Relaxed structures: Ta2V3Mn

In Ta2V3Mn, one V atom in 12 was replaced by Fe or Nb. All runs used one cell of 24 atoms, in which the atoms and the lattice relaxed.

Ta2V3Mn (R-3m), relaxed in PBEsol:
{"group": "R-3m", "cell": {"a": 4.972, "c": 11.893}, "sites": [["Mn", "3a", 0, 0, 0], ["Ta", "6c", 0, 0, 0.3743], ["V", "9d", 0, 0.5, 0.5]]}

Fe substituting for V in Ta2V3Mn (R-3m), 1 in 12, relaxed in PBEsol:
{"group": "C2/m", "cell": {"a": 9.801, "b": 9.895, "c": 6.925, "beta": 91.06}, "sites": [["Fe", "2a", 0, 0, 0], ["Mn", "4h", 0, 0.2486, 0.5], ["Mn", "4i", 0.2485, 0.5, 0.9982], ["Ta", "4i", 0.1247, 0, 0.3723], ["Ta", "4i", 0.1252, 0.5, 0.3732], ["Ta", "8j", 0.1261, 0.2493, 0.1258], ["V", "2b", 0, 0.5, 0], ["V", "4f", 0.25, 0.25, 0.5], ["V", "8j", 0.1234, 0.1224, 0.7547], ["V", "8j", 0.1246, 0.374, 0.7495]]}

Nb substituting for V in Ta2V3Mn (R-3m), 1 in 12, relaxed in PBEsol:
{"group": "C2/m", "cell": {"a": 9.832, "b": 9.994, "c": 7.021, "beta": 91.44}, "sites": [["Mn", "4h", 0, 0.2509, 0.5], ["Mn", "4i", 0.2449, 0.5, 0.0008], ["Nb", "2a", 0, 0, 0], ["Ta", "4i", 0.1238, 0.5, 0.3753], ["Ta", "4i", 0.1257, 0, 0.3784], ["Ta", "8j", 0.1265, 0.2526, 0.1275], ["V", "2b", 0, 0.5, 0], ["V", "4f", 0.25, 0.25, 0.5], ["V", "8j", 0.1248, 0.3753, 0.7498], ["V", "8j", 0.127, 0.1268, 0.7456]]}
